Relaxed structures: TaNO

In TaNO, one Ta atom in 8 was replaced by Mg or Ca. All runs used one cell of 24 atoms, in which the atoms and the lattice relaxed.

Mg substituting for Ta in TaNO (P21/c), 1 in 8, spin-polarized, relaxed in r2SCAN:
24
Lattice="4.1396 0.0376 5.2103 -5.0744 4.9644 0.0916 -5.0241 -4.9142 -0.0244" pbc="T T T"
N -4.81 -1.198 0.167
N -5.16 4.537 0.224
O -2.951 -3.258 0.796
O -2.91 1.546 0.764
Ta -6.262 -2.267 1.202
Ta -6.453 2.74 1.197
Ta -4.26 0.269 1.502
Mg 0.929 0.162 1.771
O -2.552 -0.821 1.876
O -2.55 3.911 1.886
N -5.764 1.278 2.469
N -0.749 1.288 2.567
N -0.309 -1.331 2.8
N -5.166 -1.223 2.801
O -3.441 0.941 3.416
O 1.697 0.915 3.409
Ta -6.751 -0.189 3.521
Ta -1.662 -0.152 3.746
Ta 0.464 2.187 4.045
Ta 0.404 -2.673 4.065
O -2.983 -1.533 4.473
O -3.009 3.368 4.463
N -1.149 -3.967 5.053
N -1.088 1.439 5.144

Mg substituting for Ta in TaNO (P21/c), 1 in 8, spin-polarized, relaxed in PBEsol:
24
Lattice="4.1211 0.0317 5.1893 -5.0601 4.9474 0.0923 -5.0106 -4.8982 -0.0118" pbc="T T T"
N -4.782 -1.202 0.165
N -5.175 4.501 0.231
O -2.944 -3.24 0.797
O -2.909 1.548 0.767
Ta -6.232 -2.263 1.199
Ta -6.423 2.752 1.191
Ta -4.257 0.27 1.507
Mg 0.926 0.166 1.761
O -7.551 -0.999 1.853
O -2.548 -0.809 1.872
N -5.757 1.284 2.48
N -0.759 1.284 2.569
N -0.306 -1.323 2.782
N -5.138 -1.223 2.791
O -3.439 0.92 3.415
O 1.694 0.909 3.406
Ta -6.732 -0.199 3.508
Ta -1.661 -0.16 3.741
Ta 0.451 2.173 4.04
Ta 0.387 -2.678 4.063
O -3.007 3.347 4.433
O -2.975 -1.539 4.467
N -1.155 -3.968 5.067
N -1.105 1.419 5.133

Ca substituting for Ta in TaNO (P21/c), 1 in 8, relaxed in r2SCAN:
24
Lattice="4.2406 -0.0188 5.1653 -5.2374 4.9131 0.0681 -5.1922 -4.8682 0.0678" pbc="T T T"
N -5.02 -0.974 0.208
O -2.988 1.514 0.734
O -3.119 -3.181 0.765
Ta -6.377 -2.237 1.217
Ta -1.577 -2.192 1.239
Ca 0.922 -0.049 1.451
Ta -4.391 0.34 1.582
O -2.733 -0.793 2.017
O -2.492 3.757 1.986
N -5.97 1.202 2.443
N -0.796 1.294 2.597
N -0.51 -1.319 2.828
N -5.282 -1.208 2.842
O -3.333 -3.935 3.354
O -3.578 1.047 3.428
Ta -1.788 -0.068 3.735
Ta -6.972 -0.295 3.763
Ta 0.624 2.165 3.983
Ta 0.262 -2.662 4.104
O 1.979 -1.4 4.508
O -3.113 -1.44 4.567
N -1.217 -3.758 4.971
N -1.158 1.625 5.099
N -0.926 3.035 5.222

Ca substituting for Ta in TaNO (P21/c), 1 in 8, relaxed in PBEsol:
24
Lattice="4.2167 -0.0221 5.1286 -5.224 4.8927 0.0776 -5.1837 -4.8533 0.0876" pbc="T T T"
N -4.99 -0.976 0.211
O -2.986 1.526 0.746
O -3.136 -3.17 0.793
Ta -6.349 -2.23 1.22
Ta -1.585 -2.178 1.235
Ca 0.906 -0.053 1.446
Ta -4.389 0.353 1.585
O -2.732 -0.775 2.008
O -2.485 3.752 1.966
N -5.971 1.195 2.467
N -0.799 1.29 2.589
N -0.513 -1.312 2.803
N -5.266 -1.21 2.831
O -3.338 -3.952 3.365
O -3.582 1.03 3.432
Ta -1.793 -0.062 3.729
Ta -6.958 -0.321 3.764
Ta 0.614 2.143 3.96
Ta 0.234 -2.655 4.092
O -3.104 -1.45 4.545
O 1.958 -1.424 4.476
N -1.249 -3.75 4.969
N -1.173 1.612 5.085
N -0.944 3.017 5.18
